Relaxed structures: PdNi3Si4

In PdNi3Si4, every Ni atom was replaced by Co or Pt. Each began in the structure of PdNi3Si4, and the atoms and the lattice relaxed within its symmetry.

PdPt3Si4 (Pm), held on the lattice of PdNi3Si4, relaxed in PBE (VASP):
{"group": "Pm", "cell": {"a": 5.312, "b": 3.372, "c": 5.788, "beta": 90.27}, "sites": [["Pd", "1b", 0.489, 0.5, 0.3132], ["Pt", "1a", 0.0104, 0, 0.8135], ["Pt", "1a", 0.5104, 0, 0.6834], ["Pt", "1b", 0.9896, 0.5, 0.1889], ["Si", "1a", 0.1691, 0, 0.4218], ["Si", "1a", 0.6687, 0, 0.0785], ["Si", "1b", 0.3327, 0.5, 0.9236], ["Si", "1b", 0.8301, 0.5, 0.577]]}
